Relaxed structures: CdZn5O6

In CdZn5O6, every Cd atom was replaced by Mg, Ge or Hg. Each began in the structure of CdZn5O6, and the atoms and the lattice relaxed within its symmetry.

MgZn5O6 (P3m1), relaxed in PBE (VASP):
{"group": "P3m1", "cell": {"a": 3.291, "c": 15.826}, "sites": [["Mg", "1a", 0, 0, 0.1685], ["O", "1a", 0, 0, 0.0422], ["O", "1a", 0, 0, 0.3719], ["O", "1a", 0, 0, 0.7065], ["O", "1c", "2/3", "1/3", 0.2049], ["O", "1c", "2/3", "1/3", 0.5392], ["O", "1c", "2/3", "1/3", 0.8739], ["Zn", "1a", 0, 0, 0.4992], ["Zn", "1a", 0, 0, 0.8338], ["Zn", "1c", "2/3", "1/3", 0.001], ["Zn", "1c", "2/3", "1/3", 0.3317], ["Zn", "1c", "2/3", "1/3", 0.6665]]}

MgZn5O6 (P3m1), held on the lattice of CdZn5O6, relaxed in PBE (VASP):
{"group": "P3m1", "cell": {"a": 3.331, "c": 16.366}, "sites": [["Mg", "1a", 0, 0, 0.1679], ["O", "1a", 0, 0, 0.0427], ["O", "1a", 0, 0, 0.3728], ["O", "1a", 0, 0, 0.7072], ["O", "1c", "2/3", "1/3", 0.2059], ["O", "1c", "2/3", "1/3", 0.54], ["O", "1c", "2/3", "1/3", 0.8744], ["Zn", "1a", 0, 0, 0.4986], ["Zn", "1a", 0, 0, 0.833], ["Zn", "1c", "2/3", "1/3", 0], ["Zn", "1c", "2/3", "1/3", 0.3311], ["Zn", "1c", "2/3", "1/3", 0.6658]]}
